Crystal record: Ga5Sc3N8 (P3m1)

Ga5Sc3N8 was built from Ga5Al3N8 (P3m1; itself made from GaN by substitution) by replacing Al by Sc.

r2SCAN: meta-GGA DFT (our DFT code), gave the structure
PBE: plane-wave DFT (our DFT code), relaxed for itself
PET-OMat-S: machine-learned potential, relaxed for itself

Computing times, on virtual CPUs of a shared Intel Xeon (Granite Rapids) server
Method | k-points | One run
r2SCAN (our DFT code) | 9×9×1 | 1.7 min on 1 CPU
r2SCAN (VASP) | 9×9×1 | not given
PBE (our DFT code) | 9×9×1 | 59 s on 1 CPU
r2SCAN+SOC (our DFT code) | 9×9×1 | 2.1 min on 4 CPUs
PET-OMat-S | n/a | under 1 s on 1 CPU
One run is the wall time to compute the 16-atom cell from scratch, at fixed geometry with those k-points, plus any analysis of its bands, orbitals and charges, which differs between methods.

The crystal is trigonal (P3m1). Its primitive cell in extended XYZ format, in Å:
16
Lattice="1.6528 -2.8627 0 1.6528 2.8627 0 0 0 21.1541" pbc="T T T"
N 1.653 0.954 4.713
N 1.653 -0.954 2.158
N 1.653 0.954 9.767
N 1.653 -0.954 7.251
N 1.653 0.954 15.128
N 1.653 -0.954 12.601
N 1.653 0.954 20.483
N 1.653 -0.954 17.956
Sc 1.653 -0.954 10.463
Sc 1.653 -0.954 15.818
Sc 1.653 -0.954 0.019
Ga 1.653 0.954 2.747
Ga 1.653 -0.954 5.283
Ga 1.653 0.954 7.823
Ga 1.653 0.954 13.189
Ga 1.653 0.954 18.543

Sc has 4 N at 2.03 to 2.14 Å; Ga has 4 N at 1.94 to 2.00 Å.

Property | Method and value
Band gap (eV) | r2SCAN gives 2.48, PBE gives 1.93
Formation energy (eV/atom) | r2SCAN gives −1.050, PBE gives −0.833, PET-OMat-S gives −0.903
Volume per atom (Å³) | r2SCAN gives 12.51, PBE gives 12.83, PET-OMat-S gives 12.87
Bulk modulus (GPa) | PBE gives 152, PET-OMat-S gives 149
Harmonic-mean electron mass (m_e) | r2SCAN gives 0.227, PBE gives 0.212
Harmonic-mean hole mass (m_e) | r2SCAN gives 0.70, PBE gives 0.65

In r2SCAN the gap is direct; the valence edge is mainly N p; the conduction edge is mainly N s and Ga s.

At 0 K, PBE finds no imaginary vibration at the zone centre.